Ta3NbS10 (P1)

This crystal was modelled from Ta2O5 (C2/c) by replacing O by S, then replacing 25% of the Ta by Nb in an ordered pattern.

How was it computed?
r2SCAN: meta-GGA DFT (VASP), gave the structure
G0W0@PBE: many-body GW (VASP), at the r2SCAN geometry

Computing times, on virtual CPUs of a shared AMD EPYC server
Method | k-points | One run
r2SCAN (VASP) | 4×4×4 | 4.4 min on 12 CPUs
mBJ (VASP) | 4×4×4 | 37 min on 4 CPUs
HSE06 (VASP) | 3×3×2 | 14 min on 16 CPUs
G0W0@PBE (VASP) | 3×3×2 | 34 min on 16 CPUs
evGW0@r2SCAN (VASP) | 2×2×2 | 24 min on 16 CPUs
One run is the wall time to compute the 14-atom cell from scratch, at fixed geometry with those k-points, plus any analysis of its bands, orbitals and charges, which differs between methods.

The G0W0@PBE k-mesh misses a band edge, which was reached by a step of 0.14 eV along the r2SCAN bands. The formation energy's elemental references include the S8 molecule.

Where are the atoms?
The crystal is triclinic (P1). Its primitive cell in POSCAR format:
Ta3NbS10
1.0
7.5948 -3.1495 -0.1652
7.5856 3.1239 -0.1459
-1.7499 0.0222 6.5446
S Nb Ta
10 1 3
Direct
0.9059 0.0933 0.7512
0.0955 0.9049 0.2491
0.6911 0.5102 0.4719
0.3095 0.4899 0.5262
0.4907 0.3068 0.0268
0.5086 0.6943 0.9728
0.1102 0.2956 0.1449
0.8897 0.706 0.8567
0.7043 0.8905 0.357
0.2971 0.109 0.643
0.8479 0.432 0.8434
0.15 0.5673 0.1565
0.5697 0.1477 0.6582
0.4299 0.8526 0.3421

What does the calculation predict?
Method | Band gap (eV) | Formation energy (eV/atom) | Volume per atom (Å³) | Harmonic-mean electron mass (m_e)
r2SCAN | 0.59 | −0.915 | 22.14 | 0.284
G0W0@PBE | 0.96 | n/a | n/a | n/a

In r2SCAN the gap is indirect; the valence edge is mainly S p; the conduction edge is mainly Ta d and Nb d. The self-consistent evGW0@r2SCAN in the program VASP gives a band gap of 1.06 eV. PBEsol in the program GPAW disagrees on the band gap, giving 0.27 eV. The machine-learned potential PET-OMAD-S disagrees on the volume per atom, giving 20.40 Å³.

What is known of its stability?
At 0 K, the machine-learned potential PET-OMAD-S finds no imaginary vibration in a supercell of 28 atoms.